Relaxed structures: Si3Ge2Sn

Films of Si3Ge2Sn with (11-20) faces were cut to different thicknesses. Hydrogen caps every broken bond. Indices refer to the conventional cell of the ordered crystal (P3m1). The in-plane lattice was held at the bulk's, and all atoms relaxed.

The (11-20) surface of Si3Ge2Sn (P3m1), 4.0 Å film, hydrogen-capped, relaxed in PBEsol (GPAW):
24
Lattice="9.9151 0 0 0 6.964 0 0 0 17.774" pbc="T T F"
H 7.917 4.464 6.431
H 7.917 0.267 6.601
H 1.46 1.783 6.623
H 4.271 2.929 6.69
H 1.214 5.107 6.738
H 4.573 6.453 6.751
Ge 8.381 1.124 7.822
Sn 7.407 3.531 7.79
Ge 0.9 1.11 7.918
Si 4.831 3.549 7.947
Si 1.71 5.818 7.973
Si 4.058 5.777 8
Si 4.831 0.067 9.827
Si 1.71 2.336 9.801
Si 4.058 2.295 9.774
Ge 0.9 4.592 9.856
Sn 7.407 0.049 9.984
Ge 8.381 4.606 9.952
H 1.214 1.625 11.036
H 4.573 2.971 11.023
H 4.271 6.411 11.084
H 7.917 3.749 11.173
H 1.46 5.265 11.151
H 7.917 0.982 11.343

The (11-20) surface of Si3Ge2Sn (P3m1), 6.0 Å film, hydrogen-capped, relaxed in PBEsol (GPAW):
30
Lattice="9.9151 0 0 0 6.964 0 0 0 19.7846" pbc="T T F"
H 7.804 4.489 6.371
H 8.018 0.249 6.514
H 1.547 1.82 6.691
H 1.221 5.147 6.73
H 4.182 2.907 6.776
H 4.592 6.41 6.771
Ge 8.412 1.138 7.739
Sn 7.365 3.509 7.726
Ge 0.93 1.135 7.957
Si 4.794 3.523 8.013
Si 1.713 5.824 7.986
Si 4.062 5.776 8.036
Si 4.839 0.039 9.892
Sn 7.436 0.039 9.892
Si 1.694 2.335 9.892
Si 4.059 2.299 9.892
Ge 0.889 4.621 9.892
Ge 8.35 4.573 9.892
Si 4.062 5.776 11.748
Ge 0.93 1.135 11.828
Si 4.794 3.523 11.772
Si 1.713 5.824 11.798
Ge 8.412 1.138 12.045
Sn 7.365 3.509 12.059
H 4.182 2.907 13.008
H 4.592 6.41 13.014
H 1.547 1.82 13.093
H 1.221 5.147 13.055
H 8.018 0.249 13.271
H 7.804 4.489 13.413

The (11-20) surface of Si3Ge2Sn (P3m1), 8.0 Å film, hydrogen-capped, relaxed in PBEsol (GPAW):
36
Lattice="9.9151 0 0 0 6.964 0 0 0 21.7952" pbc="T T F"
H 7.723 4.473 6.286
H 8.072 0.244 6.46
H 1.571 1.829 6.716
H 4.142 2.907 6.823
H 1.22 5.149 6.754
H 4.632 6.415 6.826
Ge 8.418 1.141 7.695
Sn 7.353 3.501 7.667
Ge 0.936 1.145 7.974
Si 4.788 3.514 8.047
Si 1.724 5.833 8.002
Si 4.067 5.774 8.072
Sn 7.413 0.028 9.832
Ge 8.369 4.591 9.807
Si 4.818 0.026 9.946
Si 1.691 2.333 9.926
Si 4.062 2.305 9.945
Ge 0.905 4.634 9.913
Si 4.818 3.508 11.849
Ge 0.905 1.152 11.882
Si 1.691 5.815 11.87
Si 4.062 5.787 11.851
Ge 8.369 1.109 11.988
Sn 7.413 3.51 11.964
Si 4.788 0.032 13.748
Si 4.067 2.292 13.723
Si 1.724 2.351 13.793
Ge 0.936 4.627 13.821
Sn 7.353 0.019 14.128
Ge 8.418 4.623 14.1
H 1.22 1.667 15.041
H 4.632 2.933 14.97
H 4.142 6.389 14.973
H 1.571 5.311 15.079
H 8.072 3.726 15.335
H 7.723 0.991 15.509
